Relaxed structures: Zr3TiO8

One point defect at a time was put into Zr3TiO8: Zr vacancy (8-fold site); Ti interstitial; H interstitial. The perfect cell has 24 atoms. Its lattice was held, and the atoms relaxed.

A neutral Zr vacancy (8-fold site) in Zr3TiO8 (I-42m), 24-atom cell, spin-polarized, relaxed in PBEsol (Quantum ESPRESSO):
{"group": "Amm2", "cell": {"a": 7.103, "b": 7.103, "c": 10.384}, "sites": [["O", "4c", 0.1977, 0, 0.1105], ["O", "4c", 0.1997, 0, 0.339], ["O", "4c", 0.2546, 0, 0.8486], ["O", "4c", 0.2653, 0, 0.5913], ["O", "4d", 0, 0.2025, 0.6639], ["O", "4d", 0, 0.2337, 0.9155], ["O", "4e", 0.5, 0.1876, 0.3849], ["O", "4e", 0.5, 0.2452, 0.6442], ["Ti", "2a", 0, 0, 0.989], ["Ti", "2b", 0.5, 0, 0.515], ["Zr", "2a", 0, 0, 0.5017], ["Zr", "8f", 0.2615, 0.2475, 0.7496]]}

A neutral H interstitial in Zr3TiO8 (I-42m), 24-atom cell, spin-polarized, relaxed in PBEsol (Quantum ESPRESSO):
25
Lattice="4.2845 -2.9329 3.5513 4.2845 -2.9329 -3.5513 4.012 5.861 0" pbc="T T T"
Ti 4.352 -2.817 -3.44
O 7.76 -0.873 -2.129
O 7.434 3.478 -1.87
Zr 7.471 -2.843 -1.659
Zr 3.168 0.079 -1.664
Zr 9.538 0.058 -1.652
Zr 5.233 3.125 -1.677
O 5.613 -3.744 -1.591
O 5.48 0.226 -1.477
H 5.573 -0.772 -1.248
O 6.167 -1.742 -0.102
O 8.197 0.843 -0.061
O 1.741 0.896 -0.054
O 3.985 4.082 -0.063
Zr 2.112 3 0.028
O 8.338 -3.327 0.108
Zr 4.306 -2.864 0.051
O 3.636 -0.826 0.092
O 6.112 2.385 0.052
O 10.047 -0.853 0.169
Ti 6.518 0.158 0.322
O 5.665 -3.71 1.489
O 5.402 0.451 1.754
O 7.671 -0.805 1.927
O 7.451 3.405 2.046
